Computed properties of Ti4C2AsSe (P-6m2)

The starting structure is a calculated one from the Open Quantum Materials Database.

How was it computed?
r2SCAN: meta-GGA DFT, gave the structure
PBEsol: plane-wave DFT, relaxed for itself

Computing times, on virtual CPUs of a shared AMD EPYC server
Method | k-points | One run
r2SCAN | 14×14×3 | 51 s on 1 CPU
PBEsol | 14×14×3 | 27 s on 1 CPU
r2SCAN+SOC | 14×14×3 | 2.9 min on 1 CPU
HSE06 | 11×11×3 | 46 s on 6 CPUs
HSE12s+SOC | 11×11×3 | 5.8 min on 16 CPUs
PBEsol+DMFT (w2dynamics) | 18×18×4 | not given
One run is the wall time to compute the 8-atom cell from scratch, at fixed geometry with those k-points, plus any analysis of its bands, orbitals and charges, which differs between methods. DMFT's k-points and times are for primitive cells, which can have fewer atoms, and one run covers its bands and all the iterations of its loop.

The formation energy's elemental references include diamond-cubic C. The resistivity is only the part that phonons cause in a perfect, ordered crystal, by the Boltzmann equation with harmonic phonons and no thermal expansion. In tests, half of 74 compounds measured 1.1 to 2 times r2SCAN's value, or 1.2 to 2.1 times PBEsol's, in part from their defects. A quarter measured more, carbides often several times as much, and a few about a third less than was computed. The mean over directions is the inverse of the mean conductivity, and is near a polycrystal's value.

Where are the atoms?
Hexagonal, P-6m2 (No. 187), with a = 3.239 Å, c = 11.750 Å
C 2h (1/3, 2/3, 0.2507)
Ti 2i (2/3, 1/3, 0.3445), 2g (0, 0, 0.1549)
As 1e (2/3, 1/3, 0)
Se 1b (0, 0, 1/2)

What does the calculation predict?
Method | Formation energy (eV/atom) | Volume per atom (Å³) | Resistivity from phonons at 300 K (mean over directions), in μΩ cm | Bulk modulus (GPa)
r2SCAN | −1.152 | 13.34 | 32.1 | n/a
PBEsol | −1.086 | 12.98 | 33.3 | 181

It has no band gap in r2SCAN, and the states at the Fermi level are mainly Ti d. It has none in HSE06 or HSE12s+SOC either. Dynamical mean-field theory (PBEsol+DMFT in w2dynamics; U = 3.7 eV and J = 0.57 eV on Ti d; a static U of 2 eV on As p and 3 eV on Se p) describes the paramagnet at 600 K. Such results depend on U and J, and some true Mott insulators stay metals. The paramagnet is a Fermi liquid. It has a mass enhancement of 1.1 and no large unscreened d moment.

What is known of its stability?
At 0 K, r2SCAN finds no imaginary vibration in a supercell of 400 atoms.